Relaxed structures: Na2CoGaO4

In Na2CoGaO4, one O atom in 16 (next to 2 Co and 1 Ga) was replaced by N or Cl. All runs used one cell of 32 atoms, in which the atoms and the lattice relaxed.

N substituting for O (next to 2 Co and 1 Ga) in Na2CoGaO4 (C2/m), 1 in 16, spin-polarized, relaxed in PBEsol:
32
Lattice="-4.4105 0.8331 -5.2526 1.47 -4.2549 -5.251 -5.8806 -5.0881 0.0015" pbc="T T T"
O -7.351 -6.755 -9.528
O -2.945 -4.312 -9.454
Na -5.893 -7.627 -7.871
Na -7.348 -5.124 -7.886
Na -4.42 -5.145 -7.882
Na -2.934 -2.578 -7.904
O -2.94 -5.994 -6.251
O -7.341 -3.351 -6.295
O -4.406 -3.375 -6.291
O -1.475 -3.374 -6.291
O -5.895 -5.988 -6.237
N -2.939 -0.969 -6.164
Co -4.417 -6.795 -5.253
Ga -2.941 -4.269 -5.256
Ga -8.82 -4.237 -5.262
Co -4.363 -1.697 -5.287
Co -1.517 -1.695 -5.285
Ga -5.884 -4.242 -5.236
Ga 0.003 -4.244 -5.238
O -2.94 -2.527 -4.258
O -7.348 -5.138 -4.2
O -4.41 -5.14 -4.215
O -1.47 -5.14 -4.215
O -5.913 -2.524 -4.243
O 0.031 -2.524 -4.243
Na -5.878 -5.965 -2.634
Na -4.421 -3.374 -2.627
Na -1.453 -3.371 -2.626
Na -2.936 -0.884 -2.626
O -5.89 -4.187 -1.038
O -1.457 -1.735 -0.988
Co -2.934 -2.54 -0.003
